Relaxed structures: Mg3V2O8

In Mg3V2O8, every V atom was replaced by Nb, Sb or Ta. Each began in the structure of Mg3V2O8, and the atoms and the lattice relaxed within its symmetry.

Mg3V2O8 (R-3m), relaxed in r2SCAN+rVV10:
{"group": "R-3m", "cell": {"a": 5.971, "c": 13.696}, "sites": [["Mg", "9d", 0, 0.5, 0.5], ["O", "6c", 0, 0, 0.2445], ["O", "18h", 0.0241, 0.5121, 0.2492], ["V", "6c", 0, 0, 0.376]]}

Mg3Nb2O8 (R-3m), relaxed in PBEsol:
{"group": "R-3m", "cell": {"a": 6.096, "c": 14.471}, "sites": [["Mg", "9d", 0, 0.5, 0.5], ["Nb", "6c", 0, 0, 0.3771], ["O", "6c", 0, 0, 0.2438], ["O", "18h", 0.0086, 0.5043, 0.2446]]}

Mg3Nb2O8 (R-3m), relaxed in r2SCAN+rVV10:
{"group": "R-3m", "cell": {"a": 6.068, "c": 14.48}, "sites": [["Mg", "9d", 0, 0.5, 0.5], ["Nb", "6c", 0, 0, 0.3768], ["O", "6c", 0, 0, 0.2436], ["O", "18h", 0.0073, 0.5037, 0.2446]]}

Mg3Sb2O8 (R-3m), relaxed in PBEsol:
{"group": "R-3m", "cell": {"a": 6.159, "c": 14.211}, "sites": [["Mg", "9d", 0, 0.5, 0.5], ["O", "6c", 0, 0, 0.2452], ["O", "18h", 0.0027, 0.5014, 0.7551], ["Sb", "6c", 0, 0, 0.3809]]}

Mg3Sb2O8 (R-3m), relaxed in r2SCAN+rVV10:
{"group": "R-3m", "cell": {"a": 6.118, "c": 14.217}, "sites": [["Mg", "9d", 0, 0.5, 0.5], ["O", "6c", 0, 0, 0.2455], ["O", "18h", 0.0024, 0.5012, 0.7551], ["Sb", "6c", 0, 0, 0.3802]]}

Mg3Ta2O8 (R-3m), relaxed in PBEsol:
{"group": "R-3m", "cell": {"a": 6.095, "c": 14.503}, "sites": [["Mg", "9d", 0, 0.5, 0.5], ["O", "6c", 0, 0, 0.2445], ["O", "18h", 0.0076, 0.5038, 0.2443], ["Ta", "6c", 0, 0, 0.3771]]}

Mg3Ta2O8 (R-3m), relaxed in r2SCAN+rVV10:
{"group": "R-3m", "cell": {"a": 6.066, "c": 14.495}, "sites": [["Mg", "9d", 0, 0.5, 0.5], ["O", "6c", 0, 0, 0.2444], ["O", "18h", 0.0068, 0.5034, 0.2443], ["Ta", "6c", 0, 0, 0.3768]]}

Mg3Nb2O8 (R-3m), held on the lattice of Mg3V2O8, relaxed in r2SCAN:
{"group": "R-3m", "cell": {"a": 5.992, "c": 13.728}, "sites": [["Mg", "9d", 0, 0.5, 0.5], ["Nb", "6c", 0, 0, 0.3777], ["O", "6c", 0, 0, 0.2408], ["O", "18h", 0.0009, 0.5005, 0.2462]]}

Mg3Nb2O8 (R-3m), held on the lattice of Mg3V2O8, relaxed in PBEsol:
{"group": "R-3m", "cell": {"a": 6.003, "c": 13.699}, "sites": [["Mg", "9d", 0, 0.5, 0.5], ["Nb", "6c", 0, 0, 0.3779], ["O", "6c", 0, 0, 0.2408], ["O", "18h", 0.001, 0.5005, 0.2465]]}

Mg3Nb2O8 (R-3m), held on the lattice of Mg3V2O8, relaxed in r2SCAN+rVV10:
{"group": "R-3m", "cell": {"a": 5.972, "c": 13.695}, "sites": [["Mg", "9d", 0, 0.5, 0.5], ["Nb", "6c", 0, 0, 0.3777], ["O", "6c", 0, 0, 0.2407], ["O", "18h", 0.0003, 0.5001, 0.7536]]}
